Relaxed structures: IrRh

In IrRh, every Rh atom was replaced by Ni or Ru. Each began in the structure of IrRh, and the atoms and the lattice relaxed within its symmetry.

IrRh (Pmmn), relaxed in AM05 (VASP):
{"group": "Pmmn", "origin": 2, "cell": {"a": 2.684, "b": 3.795, "c": 5.363}, "sites": [["Ir", "2a", 0.25, 0.25, 0.3759], ["Rh", "2a", 0.25, 0.25, 0.8745]]}

IrRh (Pmmn), relaxed in BEEF-vdW (VASP):
{"group": "Pmmn", "origin": 2, "cell": {"a": 2.732, "b": 3.866, "c": 5.465}, "sites": [["Ir", "2a", 0.25, 0.25, 0.377], ["Rh", "2a", 0.25, 0.25, 0.8741]]}

IrRh (Pmmn), relaxed in r2SCAN+rVV10 (our DFT code):
{"group": "Pmmn", "origin": 2, "cell": {"a": 2.694, "b": 3.811, "c": 5.385}, "sites": [["Ir", "2a", 0.25, 0.25, 0.3765], ["Rh", "2a", 0.25, 0.25, 0.8742]]}

IrRh (Pmmn), relaxed in HSE06 (our DFT code):
{"group": "Pmmn", "origin": 2, "cell": {"a": 2.688, "b": 3.796, "c": 5.375}, "sites": [["Ir", "2a", 0.25, 0.25, 0.3771], ["Rh", "2a", 0.25, 0.25, 0.8739]]}

IrNi (Pmmn), relaxed in r2SCAN (our DFT code):
{"group": "Pmmn", "origin": 2, "cell": {"a": 2.67, "b": 3.674, "c": 5.089}, "sites": [["Ir", "2a", 0.25, 0.25, 0.371], ["Ni", "2a", 0.25, 0.25, 0.8806]]}

IrNi (Pmmn), relaxed in PBEsol (our DFT code):
{"group": "Pmmn", "origin": 2, "cell": {"a": 2.657, "b": 3.661, "c": 5.081}, "sites": [["Ir", "2a", 0.25, 0.25, 0.3714], ["Ni", "2a", 0.25, 0.25, 0.8808]]}

IrNi (Pmmn), relaxed in AM05 (VASP):
{"group": "Pmmn", "origin": 2, "cell": {"a": 2.652, "b": 3.656, "c": 5.072}, "sites": [["Ir", "2a", 0.25, 0.25, 0.3717], ["Ni", "2a", 0.25, 0.25, 0.8809]]}

IrNi (Pmmn), relaxed in BEEF-vdW (VASP):
{"group": "Pmmn", "origin": 2, "cell": {"a": 2.698, "b": 3.722, "c": 5.167}, "sites": [["Ir", "2a", 0.25, 0.25, 0.3723], ["Ni", "2a", 0.25, 0.25, 0.8809]]}

IrNi (Pmmn), relaxed in r2SCAN+rVV10 (our DFT code):
{"group": "Pmmn", "origin": 2, "cell": {"a": 2.662, "b": 3.661, "c": 5.075}, "sites": [["Ir", "2a", 0.25, 0.25, 0.3707], ["Ni", "2a", 0.25, 0.25, 0.8807]]}

IrNi (Pmmn), relaxed in HSE06 (our DFT code):
{"group": "Pmmn", "origin": 2, "cell": {"a": 2.669, "b": 3.666, "c": 5.057}, "sites": [["Ir", "2a", 0.25, 0.25, 0.3746], ["Ni", "2a", 0.25, 0.25, 0.8797]]}

IrRu (Pmmn), relaxed in r2SCAN (our DFT code):
{"group": "Pmmn", "origin": 2, "cell": {"a": 2.694, "b": 3.813, "c": 5.394}, "sites": [["Ir", "2a", 0.25, 0.25, 0.3718], ["Ru", "2a", 0.25, 0.25, 0.8771]]}

IrRu (Pmmn), relaxed in PBEsol (our DFT code):
{"group": "Pmmn", "origin": 2, "cell": {"a": 2.684, "b": 3.798, "c": 5.372}, "sites": [["Ir", "2a", 0.25, 0.25, 0.3718], ["Ru", "2a", 0.25, 0.25, 0.8771]]}

IrRu (Pmmn), relaxed in AM05 (VASP):
{"group": "Pmmn", "origin": 2, "cell": {"a": 2.676, "b": 3.786, "c": 5.355}, "sites": [["Ir", "2a", 0.25, 0.25, 0.3714], ["Ru", "2a", 0.25, 0.25, 0.8776]]}

IrRu (Pmmn), relaxed in BEEF-vdW (VASP):
{"group": "Pmmn", "origin": 2, "cell": {"a": 2.721, "b": 3.851, "c": 5.448}, "sites": [["Ir", "2a", 0.25, 0.25, 0.3717], ["Ru", "2a", 0.25, 0.25, 0.8772]]}

IrRu (Pmmn), relaxed in r2SCAN+rVV10 (our DFT code):
{"group": "Pmmn", "origin": 2, "cell": {"a": 2.687, "b": 3.803, "c": 5.38}, "sites": [["Ir", "2a", 0.25, 0.25, 0.3719], ["Ru", "2a", 0.25, 0.25, 0.8771]]}

IrRu (Pmmn), relaxed in HSE06 (our DFT code):
{"group": "Pmmn", "origin": 2, "cell": {"a": 2.676, "b": 3.79, "c": 5.362}, "sites": [["Ir", "2a", 0.25, 0.25, 0.3718], ["Ru", "2a", 0.25, 0.25, 0.8773]]}

IrNi (Pmmn), held on the lattice of IrRh, relaxed in r2SCAN (our DFT code):
{"group": "Pmmn", "origin": 2, "cell": {"a": 2.702, "b": 3.823, "c": 5.401}, "sites": [["Ir", "2a", 0.25, 0.25, 0.3779], ["Ni", "2a", 0.25, 0.25, 0.8768]]}

IrNi (Pmmn), held on the lattice of IrRh, relaxed in PBEsol (our DFT code):
{"group": "Pmmn", "origin": 2, "cell": {"a": 2.691, "b": 3.805, "c": 5.377}, "sites": [["Ir", "2a", 0.25, 0.25, 0.3779], ["Ni", "2a", 0.25, 0.25, 0.8774]]}

IrNi (Pmmn), held on the lattice of IrRh, relaxed in AM05 (VASP):
{"group": "Pmmn", "origin": 2, "cell": {"a": 2.684, "b": 3.795, "c": 5.363}, "sites": [["Ir", "2a", 0.25, 0.25, 0.3782], ["Ni", "2a", 0.25, 0.25, 0.8773]]}

IrNi (Pmmn), held on the lattice of IrRh, relaxed in BEEF-vdW (VASP):
{"group": "Pmmn", "origin": 2, "cell": {"a": 2.732, "b": 3.866, "c": 5.465}, "sites": [["Ir", "2a", 0.25, 0.25, 0.379], ["Ni", "2a", 0.25, 0.25, 0.8777]]}

IrNi (Pmmn), held on the lattice of IrRh, relaxed in r2SCAN+rVV10 (our DFT code):
{"group": "Pmmn", "origin": 2, "cell": {"a": 2.694, "b": 3.811, "c": 5.385}, "sites": [["Ir", "2a", 0.25, 0.25, 0.3772], ["Ni", "2a", 0.25, 0.25, 0.8772]]}

IrNi (Pmmn), held on the lattice of IrRh, relaxed in HSE06 (our DFT code):
{"group": "Pmmn", "origin": 2, "cell": {"a": 2.688, "b": 3.796, "c": 5.375}, "sites": [["Ir", "2a", 0.25, 0.25, 0.3834], ["Ni", "2a", 0.25, 0.25, 0.8711]]}
